Relaxed structures: TaIr

Films of TaIr with (110) faces were cut to different thicknesses. Each has the bulk's composition, and bare surfaces. Indices refer to the conventional cell of the ordered crystal (P4/mmm). On the cubic axes of the simpler crystal in which Ta and Ir aren't told apart, (110) is of the type {100}. The in-plane lattice was held at the bulk's, and all atoms relaxed.

The (110) surface of TaIr (P4/mmm), 4.0 Å film, relaxed in r2SCAN (our DFT code):
4
Lattice="3.8481 0 0 0 4.0567 0 0 0 15.0161" pbc="T T F"
Ta 0 2.028 6.529
Ir 1.924 0 6.603
Ir 1.924 2.028 8.413
Ta 0 0 8.487

The (110) surface of TaIr (P4/mmm), 4.0 Å film, relaxed in PBEsol (our DFT code):
4
Lattice="3.8413 0 0 0 4.0322 0 0 0 15.0161" pbc="T T F"
Ta 0 2.016 6.535
Ir 1.921 0 6.61
Ir 1.921 2.016 8.406
Ta 0 0 8.481

The (110) surface of TaIr (P4/mmm), 4.0 Å film, relaxed in r2SCAN+SOC (our DFT code):
4
Lattice="3.847 0 0 0 4.0553 0 0 0 15.0161" pbc="T T F"
Ta 0 2.028 6.518
Ir 1.923 0 6.611
Ir 1.923 2.028 8.405
Ta 0 0 8.498

The (110) surface of TaIr (P4/mmm), 4.0 Å film, relaxed in LDA (SIESTA):
4
Lattice="3.8125 0 0 0 4.0062 0 0 0 15.0161" pbc="T T F"
Ir 1.906 0 6.605
Ta 0 2.003 6.557
Ir 1.906 2.003 8.411
Ta 0 0 8.459

The (110) surface of TaIr (P4/mmm), 6.0 Å film, relaxed in r2SCAN (our DFT code):
6
Lattice="3.8481 0 0 0 4.0567 0 0 0 17.0322" pbc="T T F"
Ta 0 2.028 6.512
Ir 1.924 0 6.578
Ta 0 0 8.516
Ir 1.924 2.028 8.516
Ir 1.924 0 10.454
Ta 0 2.028 10.521

The (110) surface of TaIr (P4/mmm), 6.0 Å film, relaxed in PBEsol (our DFT code):
6
Lattice="3.8413 0 0 0 4.0322 0 0 0 17.0322" pbc="T T F"
Ta 0 2.016 6.528
Ir 1.921 0 6.591
Ta 0 0 8.516
Ir 1.921 2.016 8.516
Ir 1.921 0 10.442
Ta 0 2.016 10.504

The (110) surface of TaIr (P4/mmm), 6.0 Å film, relaxed in r2SCAN+SOC (our DFT code):
6
Lattice="3.847 0 0 0 4.0553 0 0 0 17.0322" pbc="T T F"
Ta 0 2.028 6.482
Ir 1.923 0 6.581
Ta 0 0 8.516
Ir 1.923 2.028 8.516
Ir 1.923 0 10.451
Ta 0 2.028 10.55

The (110) surface of TaIr (P4/mmm), 6.0 Å film, relaxed in LDA (SIESTA):
6
Lattice="3.8125 0 0 0 4.0062 0 0 0 17.0322" pbc="T T F"
Ir 1.906 0 6.603
Ta 0 2.003 6.55
Ta 0 0 8.516
Ir 1.906 2.003 8.516
Ir 1.906 0 10.429
Ta 0 2.003 10.482

The (110) surface of TaIr (P4/mmm), 8.1 Å film, relaxed in r2SCAN (our DFT code):
8
Lattice="3.8481 0 0 0 4.0567 0 0 0 19.0483" pbc="T T F"
Ta 0 2.028 6.417
Ir 1.924 0 6.595
Ta 0 0 8.503
Ir 1.924 2.028 8.519
Ir 1.924 0 10.529
Ta 0 2.028 10.545
Ir 1.924 2.028 12.454
Ta 0 0 12.631

The (110) surface of TaIr (P4/mmm), 8.1 Å film, relaxed in PBEsol (our DFT code):
8
Lattice="3.8413 0 0 0 4.0322 0 0 0 19.0483" pbc="T T F"
Ta 0 2.016 6.472
Ir 1.921 0 6.608
Ta 0 0 8.518
Ir 1.921 2.016 8.526
Ir 1.921 0 10.522
Ta 0 2.016 10.531
Ir 1.921 2.016 12.441
Ta 0 0 12.576

The (110) surface of TaIr (P4/mmm), 8.1 Å film, relaxed in r2SCAN+SOC (our DFT code):
8
Lattice="3.847 0 0 0 4.0553 0 0 0 19.0483" pbc="T T F"
Ta 0 2.028 6.417
Ir 1.923 0 6.595
Ta 0 0 8.501
Ir 1.923 2.028 8.516
Ir 1.923 0 10.532
Ta 0 2.028 10.547
Ir 1.923 2.028 12.453
Ta 0 0 12.631

The (110) surface of TaIr (P4/mmm), 8.1 Å film, relaxed in LDA (SIESTA):
8
Lattice="3.8125 0 0 0 4.0062 0 0 0 19.0483" pbc="T T F"
Ta 0 2.003 6.514
Ir 1.906 0 6.629
Ta 0 0 8.523
Ir 1.906 2.003 8.539
Ir 1.906 0 10.51
Ta 0 2.003 10.525
Ir 1.906 2.003 12.419
Ta 0 0 12.534

The (110) surface of TaIr (P4/mmm), 10.1 Å film, relaxed in r2SCAN (our DFT code):
10
Lattice="3.8481 0 0 0 4.0567 0 0 0 21.0644" pbc="T T F"
Ta 0 2.028 6.488
Ir 1.924 0 6.576
Ta 0 0 8.497
Ir 1.924 2.028 8.513
Ir 1.924 0 10.532
Ta 0 2.028 10.532
Ta 0 0 12.567
Ir 1.924 2.028 12.552
Ir 1.924 0 14.489
Ta 0 2.028 14.576

The (110) surface of TaIr (P4/mmm), 10.1 Å film, relaxed in PBEsol (our DFT code):
10
Lattice="3.8413 0 0 0 4.0322 0 0 0 21.0644" pbc="T T F"
Ta 0 2.016 6.523
Ir 1.921 0 6.6
Ta 0 0 8.515
Ir 1.921 2.016 8.52
Ir 1.921 0 10.532
Ta 0 2.016 10.532
Ta 0 0 12.549
Ir 1.921 2.016 12.544
Ir 1.921 0 14.465
Ta 0 2.016 14.541

The (110) surface of TaIr (P4/mmm), 10.1 Å film, relaxed in r2SCAN+SOC (our DFT code):
10
Lattice="3.847 0 0 0 4.0553 0 0 0 21.0644" pbc="T T F"
Ta 0 2.028 6.456
Ir 1.923 0 6.578
Ta 0 0 8.495
Ir 1.923 2.028 8.511
Ir 1.923 0 10.532
Ta 0 2.028 10.532
Ta 0 0 12.569
Ir 1.923 2.028 12.553
Ir 1.923 0 14.486
Ta 0 2.028 14.608

The (110) surface of TaIr (P4/mmm), 10.1 Å film, relaxed in LDA (SIESTA):
10
Lattice="3.8125 0 0 0 4.0062 0 0 0 21.0644" pbc="T T F"
Ir 1.906 0 6.626
Ta 0 2.003 6.564
Ta 0 0 8.521
Ir 1.906 2.003 8.541
Ir 1.906 0 10.532
Ta 0 2.003 10.532
Ta 0 0 12.543
Ir 1.906 2.003 12.524
Ir 1.906 0 14.438
Ta 0 2.003 14.501
